Relaxed structures: GeSi2N4

In GeSi2N4, every Ge atom was replaced by Ti, Zr or Hf. Each began in the structure of GeSi2N4, and the atoms and the lattice relaxed within its symmetry.

TiSi2N4 (Cc), relaxed in PBE (VASP):
{"group": "Cc", "cell": {"a": 6.505, "b": 9.558, "c": 5.73, "beta": 123.19}, "sites": [["N", "4a", 0.0074, 0.4945, 0.0829], ["N", "4a", 0.0098, 0.0217, 0.4569], ["N", "4a", 0.206, 0.2701, 0.963], ["N", "4a", 0.2787, 0.2768, 0.5131], ["Si", "4a", 0.0688, 0.3147, 0.1434], ["Si", "4a", 0.2446, 0.383, 0.7479], ["Ti", "4a", 0.1846, 0.0766, 0.8427]]}

TiSi2N4 (Cc), held on the lattice of GeSi2N4, relaxed in PBE (VASP):
{"group": "Cc", "cell": {"a": 6.577, "b": 9.393, "c": 5.722, "beta": 124.98}, "sites": [["N", "4a", 0.0045, 0.4961, 0.0726], ["N", "4a", 0.0088, 0.0191, 0.4584], ["N", "4a", 0.2136, 0.2735, 0.9723], ["N", "4a", 0.2793, 0.275, 0.5139], ["Si", "4a", 0.0683, 0.3152, 0.1412], ["Si", "4a", 0.2448, 0.3824, 0.7464], ["Ti", "4a", 0.1806, 0.0785, 0.8452]]}
